Orthorhombic Ta3WN4 from first principles

The starting structure is that of TaN (P-6m2), with 1/4 of the Ta replaced by W in one ordered arrangement.

Method
VASP relaxed the cell in r2SCAN, with PBE PAW potentials (N, Ta_pv, W_sv), a 520 eV cutoff, Gaussian smearing of 0.1 eV. A copy was also relaxed with the machine-learned potential MACE-MPA-0.

Computing times, on virtual CPUs of a shared Intel Xeon server
Method | k-points | One run
r2SCAN (VASP) | 13×13×13 | not given
r2SCAN (GPAW) | 13×13×13 | 37 min on 8 CPUs
MACE-MPA-0 | n/a | under 1 s on 1 CPU
One run is the wall time to compute the 8-atom cell from scratch, at fixed geometry with those k-points, plus any analysis of its bands, orbitals and charges, which differs between methods.

The density of states is a broadened average over interpolated bands, and can be 20% or more from the value at the Fermi level itself.

Structure
The crystal is orthorhombic (Imm2). Its primitive cell in fractional coordinates:
a, b, c = 2.93, 5.058, 6.455 Å; α, β, γ = 66.94°, 103.12°, 90°
N 0.6237 0.0428 0.2473
N 0.1238 0.5429 0.2476
N 0.3763 0.2901 0.7527
N 0.8762 0.7905 0.7524
Ta 0.2497 0.7503 0.4994
Ta 0.7503 0.2497 0.5006
Ta 0.5 0.4998 0
W 0 0.0005 0

Properties
Property | Method and value
Formation energy (eV/atom) | r2SCAN gives −1.061, MACE-MPA-0 gives −0.865
Volume per atom (Å³) | r2SCAN gives 10.66, MACE-MPA-0 gives 10.61
Bulk modulus (GPa) | MACE-MPA-0 gives 355
Density of states at E_F (states/eV per atom) | r2SCAN gives 0.28

It has no band gap in r2SCAN, and the states at the Fermi level are mainly Ta d and W d.

Stability
At 0 K, MACE-MPA-0 finds no imaginary vibration in a supercell of 32 atoms.